Orthorhombic Li4Bi2NbSbO12 from first principles

Li4Bi2NbSbO12 was built from Li2TaNbO6 (Amm2; itself made from LiTaO3 by substitution) by replacing Ta by Bi, then replacing 50% of the Nb by Sb in an ordered pattern.

Method
We optimised the atoms and lattice with plane-wave PBE in Quantum ESPRESSO, keeping the symmetry. We then ran the hybrid r2SCANh (VASP) on the result. For comparison we relaxed it with the machine-learned potential MACE-MPA-0+D3(BJ).

Computing times, on virtual CPUs of a shared server
Method | k-points | One run
PBE (Quantum ESPRESSO) | 3×3×3 | 3.8 min on 4 CPUs
r2SCAN (GPAW) | 3×3×3 | not given
r2SCANh (VASP) | 2×2×2 | not given
MACE-MPA-0+D3(BJ) | n/a | under 1 s on 1 CPU
One run is the wall time to compute the 20-atom cell from scratch, at fixed geometry with those k-points, plus any analysis of its bands, orbitals and charges, which differs between methods.

Spin-orbit coupling is left out of the properties listed below, though the crystal holds Bi.

Structure
The crystal is orthorhombic (Imm2). Its primitive cell in POSCAR format:
Li4Bi2NbSbO12
1.0
6.936 0 0
0 0 7.5773
3.468 -5.9069 3.7887
Li O Sb Nb Bi
4 12 1 1 2
Direct
0.3783 0.8796 0.2433
0.8782 0.3751 0.2436
0.1218 0.6187 0.7564
0.6217 0.1229 0.7567
0.251 0.9086 0.498
0.749 0.4066 0.502
0 0.328 0
0.5 0.823 0
0.0713 0.8834 0.2383
0.5698 0.3879 0.2363
0.4302 0.6242 0.7637
0.9287 0.1217 0.7617
0.6904 0.8834 0.2383
0.1939 0.3879 0.2363
0.8061 0.6242 0.7637
0.3096 0.1217 0.7617
0 0.0819 0
0.5 0.5865 0
0.2514 0.1688 0.4972
0.7486 0.666 0.5028

Properties
Band gap (eV): PBE gives 0.53, r2SCANh gives 1.65
Formation energy (eV/atom): PBE gives −1.448, MACE-MPA-0+D3(BJ) gives −1.647
Volume per atom (Å³): PBE gives 15.52, MACE-MPA-0+D3(BJ) gives 14.98
Harmonic-mean electron mass (m_e): PBE gives 0.657

In PBE the gap is nearly direct in this ordered cell; the valence edge is mainly O p.

Stability
At 0 K, MACE-MPA-0+D3(BJ) finds a vibration that is very soft or unstable.